Crystal record: Cr2MoMnO8 (Cm)

Cr2MoMnO8 was derived from V3MnO8 (Cm) by replacing V by Cr, then replacing 33.3% of the Cr by Ti in an ordered pattern, then replacing Ti by Mo.

How was it computed?
Structure relaxed by r2SCAN in a DFT program. Relaxed separately: PBEsol and the machine-learned potential SevenNet-l3i5.

Computing times, on virtual CPUs of a shared AMD EPYC server
Method | k-points | One run
r2SCAN | 10×10×6 | 2.8 min on 4 CPUs
PBEsol | 10×10×6 | 3.7 min on 2 CPUs
HSE03 | 5×5×3 | 94 s on 4 CPUs
HSE06 | 10×10×6 | 3.3 min on 16 CPUs
SevenNet-l3i5 | n/a | under 1 s on 1 CPU
PBEsol+DMFT (w2dynamics) | 10×6×10 | not given
One run is the wall time to compute the 12-atom cell from scratch, at fixed geometry with those k-points, plus any analysis of its bands, orbitals and charges, which differs between methods. DMFT's k-points and times are for primitive cells, which can have fewer atoms, and one run covers its bands and all the iterations of its loop.

r2SCAN tends to overstate a metal's moments. r2SCAN often misses the gap of magnetic compounds like this one. The formation energy's elemental references include antiferromagnetic fcc Mn. The density of states is a broadened average over interpolated bands, and can be 20% or more from the value at the Fermi level itself. Bulk Cr2MoMnO8 was computed with parallel spins. At its relaxed geometry under PBEsol, the lower of two antiparallel starts ends about 35 meV per magnetic atom higher, and no other order was tried. That test may not hold for r2SCAN, which finds much larger moments.

Where are the atoms?
The crystal is monoclinic (Cm). Its primitive cell in POSCAR format:
Cr2MoMnO8
1.0
6.0496 -1.9143 -0.0188
6.0496 1.9143 -0.0188
-1.877 0 6.0338
O Mo Cr Mn
8 1 2 1
Direct
0.0744 0.0744 0.3072
0.148 0.148 0.9326
0.2668 0.2668 0.6793
0.3373 0.3373 0.3141
0.4732 0.4732 0.9586
0.5734 0.5734 0.6008
0.8484 0.8484 0.0049
0.9469 0.9469 0.6547
0.1102 0.1102 0.5988
0.3202 0.3202 0.0267
0.4116 0.4116 0.6054
0.0027 0.0027 0.9934

What does the calculation predict?
Property | Method and value
Formation energy (eV/atom) | r2SCAN gives −2.076, PBEsol gives −1.849
Spin moment per atom (μB) | r2SCAN gives 0.75, PBEsol gives 0.61
Volume per atom (Å³) | r2SCAN gives 11.63, PBEsol gives 11.29, SevenNet-l3i5 gives 12.53
Density of states within 0.4 eV of E_F (states/eV per atom) | r2SCAN gives 0.30, PBEsol gives 0.46

It has no band gap in r2SCAN. Dynamical mean-field theory (PBEsol+DMFT in w2dynamics; U = 5.7 eV and J = 0.7 eV on Cr d; U = 6.8 eV and J = 0.76 eV on Mn d; U = 3.7 eV and J = 0.53 eV on Mo d; a static U of 8 eV on O p) describes the paramagnet at 600 K. Such results depend on U and J, and a gap is typically 0.6 eV off. The paramagnet is an insulator, whose states are 64% Mo and Cr and Mn d just below the gap and 80% just above. It has a gap of about 1.0 eV and unscreened d moments of up to 2.9 μB.